Relaxed structures: AgNO3

In AgNO3, every Ag atom was replaced by Li, Na or In. Each began in the structure of AgNO3, and the atoms and the lattice relaxed within its symmetry.

InNO3 (R3m), held on the lattice of AgNO3, relaxed in PBEsol (VASP):
{"group": "R3m", "cell": {"a": 5.091, "c": 8.49}, "sites": [["In", "3a", 0, 0, 0.9035], ["N", "3a", 0, 0, 0.4664], ["O", "9b", 0.1893, 0.3786, 0.1346]]}
